Computed properties of Hf2PtSi2 (Immm)

This crystal was modelled from Zr2PtSi2 (Immm) by replacing Zr by Hf.

Structure relaxed by PBEsol in the program VASP. Relaxed separately: the machine-learned potential PET-OMat-S.

Computing times, on virtual CPUs of a shared Intel Xeon server
Method | k-points | One run
PBEsol (VASP) | 12×12×12 | 2.7 min on 1 CPU
OFR2 (VASP) | 12×12×12 | 3.9 min on 1 CPU
PET-OMat-S | n/a | under 1 s on 1 CPU
One run is the wall time to compute the 5-atom cell from scratch, at fixed geometry with those k-points, plus any analysis of its bands, orbitals and charges, which differs between methods.

The density of states is a broadened average over interpolated bands, and can be 20% or more from the value at the Fermi level itself.

Orthorhombic, Immm (No. 71), with a = 3.771 Å, b = 5.341 Å, c = 8.044 Å
Si 4g (0, 0.282, 0)
Hf 4i (0, 0, 0.295)
Pt 2b (1/2, 0, 0)

Formation energy (eV/atom): PBEsol gives −1.022, PET-OMat-S gives −0.948
Volume per atom (Å³): PBEsol gives 16.20, PET-OMat-S gives 16.70
Bulk modulus (GPa): PBEsol gives 188, PET-OMat-S gives 162
Density of states at E_F (states/eV per atom): PBEsol gives 0.50
Shear modulus (GPa): PBEsol gives 104, PET-OMat-S gives 85
Debye temperature from elasticity (K): PBEsol gives 378, PET-OMat-S gives 343
Highest phonon at Γ (cm⁻¹): PBEsol gives 485, PET-OMat-S gives 457

It has no band gap in PBEsol, and the states at the Fermi level are mainly Hf d and Pt d.

At 0 K, PBEsol finds no imaginary vibration at the zone centre.